Relaxed structures: Pb2FeTaO6

In Pb2FeTaO6, every Fe atom was replaced by Sc, Ti or Bi. Each began in the structure of Pb2FeTaO6, and the atoms and the lattice relaxed within its symmetry.

Pb2FeTaO6 (Pmm2), spin-polarized, not the ground state, relaxed in SCAN+rVV10 (VASP):
{"group": "Pmm2", "cell": {"a": 3.936, "b": 7.98, "c": 4.138}, "sites": [["Fe", "1c", 0.5, 0, 0.432], ["O", "1a", 0, 0, 0.5042], ["O", "1b", 0, 0.5, 0.4952], ["O", "1c", 0.5, 0, 0.9797], ["O", "1d", 0.5, 0.5, 0.9842], ["O", "2h", 0.5, 0.256, 0.5041], ["Pb", "2g", 0, 0.2196, 0.893], ["Ta", "1d", 0.5, 0.5, 0.4302]]}

Pb2ScTaO6 (Pmm2), relaxed in SCAN+rVV10 (VASP):
{"group": "Pmm2", "cell": {"a": 4.007, "b": 8.092, "c": 4.205}, "sites": [["O", "1a", 0, 0, 0.5113], ["O", "1b", 0, 0.5, 0.4922], ["O", "1c", 0.5, 0, 0.9651], ["O", "1d", 0.5, 0.5, 0.9917], ["O", "2h", 0.5, 0.2619, 0.5102], ["Pb", "2g", 0, 0.2229, 0.885], ["Sc", "1c", 0.5, 0, 0.4408], ["Ta", "1d", 0.5, 0.5, 0.4282]]}

Pb2TiTaO6 (P4/mmm), relaxed in r2SCAN (VASP):
{"group": "P4/mmm", "cell": {"a": 4.004, "c": 8.026}, "sites": [["O", "2e", 0, 0.5, 0.5], ["O", "2f", 0, 0.5, 0], ["O", "2h", 0.5, 0.5, 0.2506], ["Pb", "2g", 0, 0, 0.227], ["Ta", "1d", 0.5, 0.5, 0.5], ["Ti", "1c", 0.5, 0.5, 0]]}

Pb2TiTaO6 (started in P4/mmm), relaxed in SCAN+rVV10 (VASP):
{"group": "Pmmm", "cell": {"a": 3.988, "b": 3.989, "c": 7.991}, "sites": [["O", "1a", 0, 0, 0], ["O", "1c", 0, 0, 0.5], ["O", "1f", 0.5, 0.5, 0], ["O", "1h", 0.5, 0.5, 0.5], ["O", "2r", 0, 0.5, 0.2504], ["Pb", "2s", 0.5, 0, 0.2276], ["Ta", "1g", 0, 0.5, 0.5], ["Ti", "1e", 0, 0.5, 0]]}

Pb2BiTaO6 (Pmm2), unstable to distortion according to a learned potential, relaxed in r2SCAN (VASP):
{"group": "Pmm2", "cell": {"a": 3.921, "b": 7.962, "c": 5.415}, "sites": [["Bi", "1c", 0.5, 0, 0.3691], ["O", "1a", 0, 0, 0.5647], ["O", "1b", 0, 0.5, 0.4921], ["O", "1c", 0.5, 0, 0.954], ["O", "1d", 0.5, 0.5, 0.0784], ["O", "2h", 0.5, 0.271, 0.5428], ["Pb", "2g", 0, 0.227, 0.8324], ["Ta", "1d", 0.5, 0.5, 0.4109]]}

Pb2BiTaO6 (Pmm2), unstable to distortion according to a learned potential, relaxed in SCAN+rVV10 (VASP):
{"group": "Pmm2", "cell": {"a": 3.907, "b": 7.913, "c": 5.341}, "sites": [["Bi", "1c", 0.5, 0, 0.3694], ["O", "1a", 0, 0, 0.5658], ["O", "1b", 0, 0.5, 0.4898], ["O", "1c", 0.5, 0, 0.9485], ["O", "1d", 0.5, 0.5, 0.0732], ["O", "2h", 0.5, 0.2716, 0.5447], ["Pb", "2g", 0, 0.2281, 0.8371], ["Ta", "1d", 0.5, 0.5, 0.4092]]}

Pb2ScTaO6 (Pmm2), held on the lattice of Pb2FeTaO6, relaxed in r2SCAN (VASP):
{"group": "Pmm2", "cell": {"a": 3.961, "b": 8.041, "c": 4.133}, "sites": [["O", "1a", 0, 0, 0.5092], ["O", "1b", 0, 0.5, 0.4906], ["O", "1c", 0.5, 0, 0.963], ["O", "1d", 0.5, 0.5, 0.9803], ["O", "2h", 0.5, 0.2605, 0.5045], ["Pb", "2g", 0, 0.2227, 0.8968], ["Sc", "1c", 0.5, 0, 0.4424], ["Ta", "1d", 0.5, 0.5, 0.4314]]}

Pb2ScTaO6 (Pmm2), held on the lattice of Pb2FeTaO6, relaxed in PBEsol (VASP):
{"group": "Pmm2", "cell": {"a": 3.942, "b": 8.074, "c": 3.96}, "sites": [["O", "1a", 0, 0, 0.4976], ["O", "1b", 0, 0.5, 0.4864], ["O", "1c", 0.5, 0, 0.9592], ["O", "1d", 0.5, 0.5, 0.9692], ["O", "2h", 0.5, 0.259, 0.4928], ["Pb", "2g", 0, 0.2216, 0.9137], ["Sc", "1c", 0.5, 0, 0.4479], ["Ta", "1d", 0.5, 0.5, 0.4465]]}

Pb2ScTaO6 (Pmm2), held on the lattice of Pb2FeTaO6, relaxed in SCAN+rVV10 (VASP):
{"group": "Pmm2", "cell": {"a": 3.937, "b": 7.981, "c": 4.13}, "sites": [["O", "1a", 0, 0, 0.5112], ["O", "1b", 0, 0.5, 0.4905], ["O", "1c", 0.5, 0, 0.9629], ["O", "1d", 0.5, 0.5, 0.9801], ["O", "2h", 0.5, 0.2604, 0.5061], ["Pb", "2g", 0, 0.2231, 0.8968], ["Sc", "1c", 0.5, 0, 0.4422], ["Ta", "1d", 0.5, 0.5, 0.4268]]}
